Relaxed structures: MnTe2

One point defect at a time was put into MnTe2: Te-on-Mn antisite; Te interstitial; C interstitial. The perfect cell has 24 atoms. Its lattice was held, and the atoms relaxed.

A neutral Te-on-Mn antisite in MnTe2 (Cmcm), 24-atom cell, spin-polarized, relaxed in rVV10:
{"group": "Amm2", "cell": {"a": 12.502, "b": 7.81, "c": 13.109}, "sites": [["Mn", "2a", 0, 0, 0.5122], ["Mn", "2b", 0.5, 0, 0.4894], ["Mn", "2b", 0.5, 0, 0.9963], ["Mn", "4d", 0, 0.2377, 0.7492], ["Mn", "4e", 0.5, 0.2423, 0.2503], ["Te", "2a", 0, 0, 0.0038], ["Te", "4c", 0.1211, 0, 0.3357], ["Te", "4c", 0.1423, 0, 0.821], ["Te", "4c", 0.372, 0, 0.1646], ["Te", "4c", 0.3803, 0, 0.6638], ["Te", "8f", 0.1417, 0.2264, 0.5932], ["Te", "8f", 0.3708, 0.249, 0.414]]}

A neutral Te interstitial in MnTe2 (Cmcm), 24-atom cell, spin-polarized, relaxed in rVV10:
25
Lattice="-3.9049 -6.5547 0 3.9049 -6.5547 0 0 0 12.5022" pbc="T T T"
Te -0.313 -4.373 1.228
Te 0.284 -10.992 1.294
Te 1.764 -7.732 1.547
Te -2.03 -7.628 1.474
Mn -0.269 -8.836 3.126
Mn 3.822 -6.604 3.126
Mn -0.379 -6.3 3.126
Te 1.907 -4.241 3.126
Mn -1.902 -3.441 3.126
Te 1.764 -7.732 4.704
Te -2.03 -7.628 4.777
Te 0.284 -10.992 4.957
Te -0.313 -4.373 5.023
Te 1.913 -5.463 7.727
Te -0.065 -8.722 7.801
Te -0.069 -2.149 7.801
Te -1.99 -5.477 7.868
Mn 1.895 -9.774 9.377
Mn 0.041 -6.531 9.377
Mn 3.781 -6.525 9.377
Mn 1.877 -3.318 9.377
Te -1.99 -5.477 10.885
Te -0.065 -8.722 10.952
Te 1.913 -5.463 11.026
Te -0.069 -2.149 10.952

A neutral C interstitial in MnTe2 (Cmcm), 24-atom cell, spin-polarized, relaxed in rVV10:
25
Lattice="-3.9049 -6.5547 0 3.9049 -6.5547 0 0 0 12.5022" pbc="T T T"
Te -0.09 -4.464 1.433
Te -1.642 -7.782 1.461
Te -0.018 -11.114 1.576
Te 2.014 -7.714 1.576
Mn 1.806 -3.452 3.005
Mn 0.135 -6.517 3.159
Mn -1.995 -3.383 3.156
C 0.964 -1.747 3.204
Mn -0.076 -0.132 3.277
Te -0.156 -10.913 4.731
Te 1.902 -7.75 4.826
Te 0.022 -4.354 4.761
Te -1.833 -7.351 4.892
Te 0.049 -8.738 7.82
Te 1.978 -5.451 7.81
Te -1.931 -5.435 7.833
Te 0.053 -2.168 7.799
Mn -1.922 -9.816 9.406
Mn -3.889 -6.543 9.397
Mn 0.032 -6.535 9.405
Mn -1.89 -3.232 9.405
Te 0.049 -8.738 10.983
Te 1.982 -5.456 10.995
Te -1.937 -5.443 10.973
Te 0.042 -2.163 11.006
